Relaxed structures: MoTe4Br

One point defect at a time was put into a sheet of MoTe4Br: Te vacancy (site 1 of 4); Mo vacancy. The perfect cell has 36 atoms. Its lattice was held, and the atoms relaxed.

A sheet of MoTe4Br, relaxed in PBEsol (our DFT code):
36
Lattice="11.1473 -6.3673 0 3.3671 12.3882 0 0 0 17.5117" pbc="T T F"
Te 8.265 -0.235 6.482
Te 14.225 5.901 6.482
Te 5.671 6.016 6.482
Te 10.647 -2.911 6.859
Te 8.053 3.341 6.859
Te 5.46 9.592 6.859
Br 4.983 -1.597 7.265
Br 10.943 4.539 7.265
Br 2.389 4.655 7.265
Te 8.235 -3.911 7.522
Te 5.642 2.34 7.522
Te 3.049 8.592 7.522
Te 10.507 0.695 7.895
Te 1.953 0.81 7.895
Te 7.913 6.946 7.895
Mo 10.579 -4.998 8.756
Mo 9.122 -1.484 8.756
Mo 7.986 1.253 8.756
Mo 6.528 4.767 8.756
Mo 5.393 7.505 8.756
Mo 3.935 11.019 8.756
Te 6.601 -0.926 9.616
Te 12.562 5.211 9.616
Te 4.008 5.326 9.616
Te 11.466 -2.571 9.99
Te 8.872 3.68 9.99
Te 6.279 9.932 9.99
Br 12.125 1.366 10.247
Br 3.571 1.481 10.247
Br 9.532 7.618 10.247
Te 9.055 -3.572 10.652
Te 6.461 2.68 10.652
Te 3.868 8.932 10.652
Te 8.843 0.005 11.029
Te 0.289 0.12 11.029
Te 6.25 6.256 11.029

A sheet of MoTe4Br, relaxed in LDA (CP2K):
36
Lattice="11.0779 -6.3688 0 3.317 12.3401 0 0 0 17.5117" pbc="T T F"
Te 8.146 -0.276 6.486
Te 14.05 5.828 6.486
Te 5.559 5.961 6.486
Te 10.537 -2.939 6.828
Te 7.95 3.298 6.828
Te 5.363 9.534 6.828
Br 4.954 -1.6 7.24
Br 10.858 4.504 7.24
Br 2.367 4.637 7.24
Te 8.133 -3.936 7.56
Te 5.546 2.301 7.56
Te 2.959 8.537 7.56
Te 10.427 0.671 7.84
Te 1.936 0.803 7.84
Te 7.84 6.907 7.84
Mo 10.512 -5.004 8.756
Mo 9.057 -1.497 8.756
Mo 7.925 1.232 8.756
Mo 6.47 4.739 8.756
Mo 5.338 7.469 8.756
Mo 3.883 10.975 8.756
Te 6.555 -0.936 9.671
Te 12.459 5.168 9.671
Te 3.968 5.301 9.671
Te 11.436 -2.566 9.952
Te 8.849 3.671 9.952
Te 6.262 9.907 9.952
Br 12.028 1.335 10.272
Br 3.537 1.467 10.272
Br 9.441 7.571 10.272
Te 9.032 -3.563 10.684
Te 6.445 2.674 10.684
Te 3.858 8.91 10.684
Te 8.836 0.011 11.026
Te 0.345 0.143 11.026
Te 6.249 6.247 11.026

A neutral Te vacancy (site 1 of 4) in a sheet of MoTe4Br, 36-atom cell, relaxed in PBEsol (our DFT code):
35
Lattice="11.1473 -6.3673 0 3.3671 12.3882 0 0 0 17.5117" pbc="T T F"
Te 8.123 -0.321 6.508
Te 5.511 5.977 6.508
Te 0.159 0.066 6.6
Te 10.585 -2.934 6.828
Te 7.858 3.26 6.792
Te 5.4 9.565 6.828
Br 5.022 -1.739 7.352
Br 2.316 4.783 7.352
Br 10.994 4.56 7.464
Te 8.233 -3.99 7.629
Te 2.992 8.646 7.629
Te 5.481 2.274 7.656
Te 10.402 0.686 7.794
Te 7.833 6.878 7.794
Mo 10.636 -5.002 8.753
Mo 9.108 -1.512 8.761
Mo 7.91 1.219 8.751
Mo 6.451 4.738 8.751
Mo 5.363 7.514 8.761
Mo 3.972 11.062 8.753
Te 6.609 -0.968 9.691
Te 12.626 5.238 9.673
Te 3.984 5.362 9.691
Te 11.524 -2.55 9.91
Br 3.561 1.477 9.912
Te 8.83 3.663 9.906
Te 6.336 9.959 9.91
Br 12.121 1.505 10.086
Br 9.627 7.517 10.086
Te 9.155 -3.545 10.724
Te 6.441 2.672 10.68
Te 3.957 8.984 10.724
Te 8.883 0.027 11.01
Te 0.437 0.181 10.997
Te 6.294 6.269 11.01

A neutral Te vacancy (site 1 of 4) in a sheet of MoTe4Br, 36-atom cell, relaxed in LDA (CP2K):
35
Lattice="11.0779 -6.3688 0 3.317 12.3401 0 0 0 17.5117" pbc="T T F"
Te 8.018 -0.362 6.504
Te 5.408 5.931 6.504
Te 0.159 0.066 6.608
Te 10.497 -2.957 6.807
Te 7.757 3.218 6.76
Te 5.321 9.519 6.807
Br 5.006 -1.768 7.302
Br 2.285 4.792 7.302
Br 10.875 4.511 7.453
Te 8.147 -4.017 7.652
Te 10.324 0.665 7.747
Te 5.385 2.234 7.666
Te 7.764 6.839 7.747
Te 2.912 8.604 7.652
Mo 7.846 1.197 8.741
Mo 6.39 4.708 8.741
Mo 10.572 -5.005 8.759
Mo 9.046 -1.524 8.757
Mo 5.311 7.479 8.757
Mo 3.925 11.019 8.759
Te 6.564 -0.98 9.736
Te 12.526 5.196 9.726
Te 3.943 5.339 9.736
Te 11.488 -2.545 9.884
Te 8.797 3.649 9.856
Te 6.313 9.929 9.884
Br 3.476 1.442 9.959
Br 12.011 1.47 10.136
Br 9.525 7.463 10.136
Te 6.416 2.662 10.701
Te 9.122 -3.53 10.754
Te 3.945 8.951 10.754
Te 8.87 0.037 10.996
Te 0.486 0.202 10.993
Te 6.291 6.252 10.996

A neutral Mo vacancy in a sheet of MoTe4Br, 36-atom cell, relaxed in PBEsol (our DFT code):
35
Lattice="11.1473 -6.3673 0 3.3671 12.3882 0 0 0 17.5117" pbc="T T F"
Te 8.505 -0.296 6.364
Te 10.846 -3.045 6.542
Te 14.323 5.805 6.612
Te 5.668 6.025 6.659
Te 5.503 9.518 6.709
Br 4.785 -1.832 6.865
Br 10.937 4.682 6.983
Te 8.31 -4.026 7.123
Br 2.465 4.474 7.088
Te 2.952 8.496 7.364
Te 8.15 3.318 7.489
Te 10.558 0.488 7.827
Te 1.915 0.684 8.082
Te 5.727 2.411 8.056
Te 7.807 7.062 8.115
Mo 9.385 -1.946 8.528
Mo 10.463 -4.703 8.664
Mo 4.07 10.561 8.749
Mo 5.181 7.73 8.808
Mo 6.396 4.933 9.023
Te 6.856 -0.864 9.059
Te 12.604 5.219 9.359
Te 3.783 5.43 9.564
Te 11.53 -2.626 10.077
Te 6.274 9.875 10.2
Te 8.909 0.159 10.377
Br 9.577 7.722 10.382
Br 12.208 1.449 10.545
Br 3.409 1.652 10.533
Te 8.641 4.143 10.496
Te 8.993 -3.57 10.673
Te 0.223 0.072 10.823
Te 3.672 8.92 10.839
Te 6.342 2.899 11.028
Te 5.838 6.404 11.186

A neutral Mo vacancy in a sheet of MoTe4Br, 36-atom cell, relaxed in LDA (CP2K):
35
Lattice="11.0779 -6.3688 0 3.317 12.3401 0 0 0 17.5117" pbc="T T F"
Te 8.343 -0.345 6.379
Te 10.721 -3.055 6.532
Te 14.162 5.749 6.61
Te 5.594 5.967 6.65
Te 5.425 9.471 6.678
Br 4.807 -1.848 6.815
Br 10.844 4.637 6.963
Br 2.439 4.457 7.105
Te 8.187 -4.056 7.165
Te 2.887 8.446 7.393
Te 8.08 3.272 7.457
Te 10.436 0.47 7.793
Te 1.904 0.698 8.035
Te 5.649 2.379 8.065
Te 7.766 7.02 8.062
Mo 9.284 -1.967 8.543
Mo 10.38 -4.705 8.671
Mo 4.03 10.524 8.743
Mo 5.153 7.699 8.801
Mo 6.365 4.902 9.012
Te 6.754 -0.897 9.115
Te 12.495 5.163 9.407
Te 3.769 5.409 9.622
Te 11.468 -2.615 10.059
Te 6.272 9.865 10.154
Te 8.829 0.135 10.411
Br 9.459 7.677 10.43
Br 12.099 1.439 10.505
Te 8.646 4.115 10.452
Br 3.378 1.651 10.555
Te 8.936 -3.576 10.707
Te 0.258 0.09 10.826
Te 3.676 8.899 10.851
Te 6.342 2.886 11.047
Te 5.885 6.391 11.18
